Tetragonal Ti3SnSi4S16 from first principles

Ti3SnSi4S16 was built from GeSiS4 (P-4m2; itself made from GeS2 by substitution) by replacing Ge by Sn, then replacing 75% of the Sn by Ti in an ordered pattern.

The geometry is from PBE+D3(BJ) (420 eV cutoff) under symmetry constraints. Single-point runs followed with the hybrid PBE0. Values from the machine-learned potential PET-MAD-S 1.6+D3(BJ) follow a separate relaxation.

Computing times, on virtual CPUs of a shared Intel Xeon (Granite Rapids) server
Method | k-points | One run
PBE+D3(BJ) | 3×3×3 | 1.8 min on 1 CPU
PBE0 | 2×2×2 | 4.6 min on 2 CPUs
PET-MAD-S 1.6+D3(BJ) | n/a | under 1 s on 1 CPU
One run is the wall time to compute the 24-atom cell from scratch, at fixed geometry with those k-points, plus any analysis of its bands, orbitals and charges, which differs between methods.

A machine-learned potential finds that this structure, once disturbed, distorts and gains at least 56 meV per atom. The formation energy's elemental references include the S8 molecule.

data_Ti3SnSi4S16
_symmetry_space_group_name_H-M 'I-4m2'
_symmetry_Int_Tables_number 119
_cell_length_a 6.906
_cell_length_b 6.906
_cell_length_c 21.944
_cell_angle_alpha 90
_cell_angle_beta 90
_cell_angle_gamma 90
loop_
_atom_site_label
_atom_site_fract_x
_atom_site_fract_y
_atom_site_fract_z
Si1 0.2496 0.2504 0.25
S1 0.2625 0 0.4278
S2 0 0.2521 0.0656
S3 0.249 0 0.1897
S4 0 0.2505 0.3105
Ti1 0 0 0
Ti2 0.5 0 0.0018
Sn1 0 0 0.5

At 0 K, PBE+D3(BJ) finds it unstable, with imaginary vibration at the zone centre (down to 38i cm⁻¹).

Property | PBE+D3(BJ) | PBE0 | PET-MAD-S 1.6+D3(BJ)
Band gap (eV) | 0.56 | 2.33 | n/a
Formation energy (eV/atom) | −0.791 | n/a | −0.917
Volume per atom (Å³) | 21.80 | n/a | 22.53
Harmonic-mean electron mass (m_e) | 0.590 | n/a | n/a

In PBE+D3(BJ) the gap is direct in this ordered cell; the valence edge is mainly S p; the conduction edge is mainly Ti d.